Relaxed structures: Cs2NiO2

In Cs2NiO2, a fraction x of the Cs atoms was replaced by Rb. Every composition used one cell of 10 atoms with 4 of these sites, and the atoms and the lattice relaxed.

Cs2NiO2 (I4/mmm), spin-polarized, relaxed in HSE06 (our DFT code):
{"group": "I4/mmm", "cell": {"a": 4.444, "c": 13.63}, "sites": [["Cs", "4e", 0, 0, 0.3475], ["Ni", "2a", 0, 0, 0], ["O", "4e", 0, 0, 0.1238]]}

Cs2NiO2 (I4/mmm), spin-polarized, relaxed in r2SCAN (our DFT code):
{"group": "I4/mmm", "cell": {"a": 4.399, "c": 13.576}, "sites": [["Cs", "4e", 0, 0, 0.3495], ["Ni", "2a", 0, 0, 0], ["O", "4e", 0, 0, 0.124]]}

Cs2NiO2 (I4/mmm), spin-polarized, relaxed in BEEF-vdW (VASP):
{"group": "I4/mmm", "cell": {"a": 4.534, "c": 13.817}, "sites": [["Cs", "4e", 0, 0, 0.3509], ["Ni", "2a", 0, 0, 0], ["O", "4e", 0, 0, 0.124]]}

Cs2NiO2 (I4/mmm), spin-polarized, relaxed in r2SCAN+rVV10 (our DFT code):
{"group": "I4/mmm", "cell": {"a": 4.341, "c": 13.503}, "sites": [["Cs", "4e", 0, 0, 0.349], ["Ni", "2a", 0, 0, 0], ["O", "4e", 0, 0, 0.1245]]}

Cs2NiO2 (I4/mmm), spin-polarized, relaxed in r2SCAN50 (our DFT code):
{"group": "I4/mmm", "cell": {"a": 4.352, "c": 13.705}, "sites": [["Cs", "4e", 0, 0, 0.3417], ["Ni", "2a", 0, 0, 0], ["O", "4e", 0, 0, 0.1233]]}

Cs2NiO2 (I4/mmm), spin-polarized, relaxed in LDA (CP2K):
{"group": "I4/mmm", "cell": {"a": 4.275, "c": 13.187}, "sites": [["Cs", "4e", 0, 0, 0.3522], ["Ni", "2a", 0, 0, 0], ["O", "4e", 0, 0, 0.1263]]}

Cs3RbNi2O4 (Amm2), spin-polarized, relaxed in PBEsol (our DFT code):
{"group": "Amm2", "cell": {"a": 6.083, "b": 6.09, "c": 13.282}, "sites": [["Cs", "2a", 0, 0, 0.6507], ["Cs", "2b", 0.5, 0, 0.1477], ["Cs", "2b", 0.5, 0, 0.8503], ["Ni", "2a", 0, 0, 0.0031], ["Ni", "2b", 0.5, 0, 0.4965], ["O", "2a", 0, 0, 0.1298], ["O", "2a", 0, 0, 0.8765], ["O", "2b", 0.5, 0, 0.37], ["O", "2b", 0.5, 0, 0.6228], ["Rb", "2a", 0, 0, 0.3526]]}

Cs3RbNi2O4 (Amm2), spin-polarized, relaxed in r2SCAN (our DFT code):
{"group": "Amm2", "cell": {"a": 6.146, "b": 6.153, "c": 13.456}, "sites": [["Cs", "2a", 0, 0, 0.6527], ["Cs", "2b", 0.5, 0, 0.1497], ["Cs", "2b", 0.5, 0, 0.8482], ["Ni", "2a", 0, 0, 0.0034], ["Ni", "2b", 0.5, 0, 0.4963], ["O", "2a", 0, 0, 0.1286], ["O", "2a", 0, 0, 0.8782], ["O", "2b", 0.5, 0, 0.3712], ["O", "2b", 0.5, 0, 0.6211], ["Rb", "2a", 0, 0, 0.3507]]}

Cs3RbNi2O4 (Amm2), spin-polarized, relaxed in BEEF-vdW (VASP):
{"group": "Amm2", "cell": {"a": 6.335, "b": 6.344, "c": 13.684}, "sites": [["Cs", "2a", 0, 0, 0.6505], ["Cs", "2b", 0.5, 0, 0.1488], ["Cs", "2b", 0.5, 0, 0.8498], ["Ni", "2a", 0, 0, 0.0033], ["Ni", "2b", 0.5, 0, 0.4963], ["O", "2a", 0, 0, 0.1287], ["O", "2a", 0, 0, 0.878], ["O", "2b", 0.5, 0, 0.3711], ["O", "2b", 0.5, 0, 0.6213], ["Rb", "2a", 0, 0, 0.3521]]}

Cs3RbNi2O4 (Amm2), spin-polarized, relaxed in r2SCAN+rVV10 (our DFT code):
{"group": "Amm2", "cell": {"a": 6.066, "b": 6.074, "c": 13.39}, "sites": [["Cs", "2a", 0, 0, 0.6535], ["Cs", "2b", 0.5, 0, 0.1499], ["Cs", "2b", 0.5, 0, 0.8476], ["Ni", "2a", 0, 0, 0.0035], ["Ni", "2b", 0.5, 0, 0.4961], ["O", "2a", 0, 0, 0.1293], ["O", "2a", 0, 0, 0.8779], ["O", "2b", 0.5, 0, 0.3705], ["O", "2b", 0.5, 0, 0.6214], ["Rb", "2a", 0, 0, 0.3505]]}

Cs3RbNi2O4 (Amm2), spin-polarized, relaxed in r2SCAN50 (our DFT code):
{"group": "Amm2", "cell": {"a": 6.074, "b": 6.083, "c": 13.612}, "sites": [["Cs", "2a", 0, 0, 0.6606], ["Cs", "2b", 0.5, 0, 0.1576], ["Cs", "2b", 0.5, 0, 0.8409], ["Ni", "2a", 0, 0, 0.0033], ["Ni", "2b", 0.5, 0, 0.4967], ["O", "2a", 0, 0, 0.1276], ["O", "2a", 0, 0, 0.879], ["O", "2b", 0.5, 0, 0.3725], ["O", "2b", 0.5, 0, 0.6206], ["Rb", "2a", 0, 0, 0.3413]]}

CsRbNiO2 (Cmcm), spin-polarized, relaxed in PBEsol (our DFT code):
{"group": "Cmcm", "cell": {"a": 6.025, "b": 13.164, "c": 5.997}, "sites": [["Cs", "4c", 0, 0.0981, 0.25], ["Ni", "4c", 0, 0.257, 0.75], ["O", "4c", 0, 0.1295, 0.75], ["O", "4c", 0, 0.3849, 0.75], ["Rb", "4c", 0, 0.3968, 0.25]]}

CsRbNiO2 (Cmcm), spin-polarized, relaxed in r2SCAN (our DFT code):
{"group": "Cmcm", "cell": {"a": 6.082, "b": 13.322, "c": 6.051}, "sites": [["Cs", "4c", 0, 0.0958, 0.25], ["Ni", "4c", 0, 0.2577, 0.75], ["O", "4c", 0, 0.1315, 0.75], ["O", "4c", 0, 0.3842, 0.75], ["Rb", "4c", 0, 0.3985, 0.25]]}

CsRbNiO2 (Cmcm), spin-polarized, relaxed in BEEF-vdW (VASP):
{"group": "Cmcm", "cell": {"a": 6.273, "b": 13.534, "c": 6.246}, "sites": [["Cs", "4c", 0, 0.0984, 0.25], ["Ni", "4c", 0, 0.2573, 0.75], ["O", "4c", 0, 0.1309, 0.75], ["O", "4c", 0, 0.3841, 0.75], ["Rb", "4c", 0, 0.3978, 0.25]]}

CsRbNiO2 (Cmcm), spin-polarized, relaxed in r2SCAN+rVV10 (our DFT code):
{"group": "Cmcm", "cell": {"a": 6.004, "b": 13.263, "c": 5.975}, "sites": [["Cs", "4c", 0, 0.0949, 0.25], ["Ni", "4c", 0, 0.258, 0.75], ["O", "4c", 0, 0.1314, 0.75], ["O", "4c", 0, 0.385, 0.75], ["Rb", "4c", 0, 0.3983, 0.25]]}

CsRbNiO2 (Cmcm), spin-polarized, relaxed in r2SCAN50 (our DFT code):
{"group": "Cmcm", "cell": {"a": 6.006, "b": 13.513, "c": 5.972}, "sites": [["Cs", "4c", 0, 0.0882, 0.25], ["Ni", "4c", 0, 0.2573, 0.75], ["O", "4c", 0, 0.1323, 0.75], ["O", "4c", 0, 0.3825, 0.75], ["Rb", "4c", 0, 0.4076, 0.25]]}

CsRbNiO2 (Cmcm), spin-polarized, relaxed in LDA (CP2K):
{"group": "Cmcm", "cell": {"a": 5.909, "b": 12.958, "c": 5.88}, "sites": [["Cs", "4c", 0, 0.0978, 0.25], ["Ni", "4c", 0, 0.2585, 0.75], ["O", "4c", 0, 0.13, 0.75], ["O", "4c", 0, 0.3874, 0.75], ["Rb", "4c", 0, 0.3956, 0.25]]}

CsRb3Ni2O4 (Amm2), spin-polarized, relaxed in HSE06 (our DFT code):
{"group": "Amm2", "cell": {"a": 6.025, "b": 6.036, "c": 13.31}, "sites": [["Cs", "2a", 0, 0, 0.6559], ["Ni", "2a", 0, 0, 0.0035], ["Ni", "2b", 0.5, 0, 0.4959], ["O", "2a", 0, 0, 0.1302], ["O", "2a", 0, 0, 0.8769], ["O", "2b", 0.5, 0, 0.3688], ["O", "2b", 0.5, 0, 0.6227], ["Rb", "2a", 0, 0, 0.3475], ["Rb", "2b", 0.5, 0, 0.1536], ["Rb", "2b", 0.5, 0, 0.845]]}

CsRb3Ni2O4 (Amm2), spin-polarized, relaxed in PBEsol (our DFT code):
{"group": "Amm2", "cell": {"a": 5.927, "b": 5.936, "c": 13.063}, "sites": [["Cs", "2a", 0, 0, 0.6516], ["Ni", "2a", 0, 0, 0.0034], ["Ni", "2b", 0.5, 0, 0.4959], ["O", "2a", 0, 0, 0.1321], ["O", "2a", 0, 0, 0.8749], ["O", "2b", 0.5, 0, 0.3669], ["O", "2b", 0.5, 0, 0.6246], ["Rb", "2a", 0, 0, 0.3523], ["Rb", "2b", 0.5, 0, 0.1487], ["Rb", "2b", 0.5, 0, 0.8495]]}

CsRb3Ni2O4 (Amm2), spin-polarized, relaxed in BEEF-vdW (VASP):
{"group": "Amm2", "cell": {"a": 6.164, "b": 6.173, "c": 13.423}, "sites": [["Cs", "2a", 0, 0, 0.652], ["Ni", "2a", 0, 0, 0.0037], ["Ni", "2b", 0.5, 0, 0.4957], ["O", "2a", 0, 0, 0.1313], ["O", "2a", 0, 0, 0.8763], ["O", "2b", 0.5, 0, 0.3677], ["O", "2b", 0.5, 0, 0.6234], ["Rb", "2a", 0, 0, 0.3514], ["Rb", "2b", 0.5, 0, 0.1491], ["Rb", "2b", 0.5, 0, 0.8494]]}

CsRb3Ni2O4 (Amm2), spin-polarized, relaxed in r2SCAN+rVV10 (our DFT code):
{"group": "Amm2", "cell": {"a": 5.897, "b": 5.908, "c": 13.162}, "sites": [["Cs", "2a", 0, 0, 0.6552], ["Ni", "2a", 0, 0, 0.0042], ["Ni", "2b", 0.5, 0, 0.495], ["O", "2a", 0, 0, 0.1319], ["O", "2a", 0, 0, 0.8766], ["O", "2b", 0.5, 0, 0.3669], ["O", "2b", 0.5, 0, 0.6228], ["Rb", "2a", 0, 0, 0.3505], ["Rb", "2b", 0.5, 0, 0.1505], ["Rb", "2b", 0.5, 0, 0.8464]]}

CsRb3Ni2O4 (Amm2), spin-polarized, relaxed in r2SCAN50 (our DFT code):
{"group": "Amm2", "cell": {"a": 5.881, "b": 5.894, "c": 13.441}, "sites": [["Cs", "2a", 0, 0, 0.6628], ["Ni", "2a", 0, 0, 0.004], ["Ni", "2b", 0.5, 0, 0.4954], ["O", "2a", 0, 0, 0.1296], ["O", "2a", 0, 0, 0.8783], ["O", "2b", 0.5, 0, 0.3693], ["O", "2b", 0.5, 0, 0.6212], ["Rb", "2a", 0, 0, 0.3416], ["Rb", "2b", 0.5, 0, 0.1594], ["Rb", "2b", 0.5, 0, 0.8384]]}

Rb2NiO2 (I4/mmm), spin-polarized, relaxed in HSE06 (our DFT code):
{"group": "I4/mmm", "cell": {"a": 4.19, "c": 13.198}, "sites": [["Ni", "2a", 0, 0, 0], ["O", "4e", 0, 0, 0.1279], ["Rb", "4e", 0, 0, 0.3452]]}

Rb2NiO2 (I4/mmm), spin-polarized, relaxed in r2SCAN (our DFT code):
{"group": "I4/mmm", "cell": {"a": 4.153, "c": 13.089}, "sites": [["Ni", "2a", 0, 0, 0], ["O", "4e", 0, 0, 0.1287], ["Rb", "4e", 0, 0, 0.3477]]}

Rb2NiO2 (I4/mmm), spin-polarized, relaxed in BEEF-vdW (VASP):
{"group": "I4/mmm", "cell": {"a": 4.291, "c": 13.288}, "sites": [["Ni", "2a", 0, 0, 0], ["O", "4e", 0, 0, 0.129], ["Rb", "4e", 0, 0, 0.3495]]}

Rb2NiO2 (I4/mmm), spin-polarized, relaxed in r2SCAN+rVV10 (our DFT code):
{"group": "I4/mmm", "cell": {"a": 4.106, "c": 13.031}, "sites": [["Ni", "2a", 0, 0, 0], ["O", "4e", 0, 0, 0.1291], ["Rb", "4e", 0, 0, 0.3474]]}

Rb2NiO2 (I4/mmm), spin-polarized, relaxed in r2SCAN50 (our DFT code):
{"group": "I4/mmm", "cell": {"a": 4.089, "c": 13.322}, "sites": [["Ni", "2a", 0, 0, 0], ["O", "4e", 0, 0, 0.1269], ["Rb", "4e", 0, 0, 0.3387]]}
